Computed properties of Sc2TeSe3 (P-4m2)

This crystal was modelled from YTe2 (P4/nmm) by replacing 75% of the Te by Se in an ordered pattern, then replacing Y by Sc.

How was it computed?
Structure relaxed by PBEsol in the program VASP. Relaxed separately: the machine-learned potential SevenNet-0.

Computing times, on virtual CPUs of a shared Intel Xeon server
Method | k-points | One run
PBEsol (VASP) | 9×9×5 | not given
r2SCAN (VASP) | 9×9×5 | not given
HSE06 (our DFT code) | 7×7×4 | 91 s on 4 CPUs
SevenNet-0 | n/a | under 1 s on 1 CPU
One run is the wall time to compute the 6-atom cell from scratch, at fixed geometry with those k-points, plus any analysis of its bands, orbitals and charges, which differs between methods.

The density of states is a broadened average over interpolated bands, and can be 20% or more from the value at the Fermi level itself.

What does the calculation predict?
Formation energy (eV/atom): PBEsol gives −1.206, SevenNet-0 gives −1.207
Volume per atom (Å³): PBEsol gives 21.38, SevenNet-0 gives 22.59
Density of states at E_F (states/eV per atom): PBEsol gives 0.23
Highest phonon at Γ (cm⁻¹): SevenNet-0 gives 180

It has no band gap in PBEsol, and the states at the Fermi level are mainly Sc d and Se p. It has none in HSE06 either. Local-orbital LDA in the program CP2K disagrees on the highest TO phonon at Γ, giving 229 cm⁻¹.

What is known of its stability?
At 0 K, PBEsol in our DFT code finds no imaginary vibration at the zone centre, though SevenNet-0 finds almost no stiffness against one strain.

Where are the atoms?
The crystal is tetragonal (P-4m2). Its primitive cell in extended XYZ format, in Å:
6
Lattice="0 -4.0213 0 4.0213 0 0 0 0 7.9339" pbc="T T T"
Sc 2.011 0 2.252
Sc 0 -2.011 5.681
Se 0 0 0
Se 2.011 0 4.973
Se 0 -2.011 2.961
Te 2.011 -2.011 0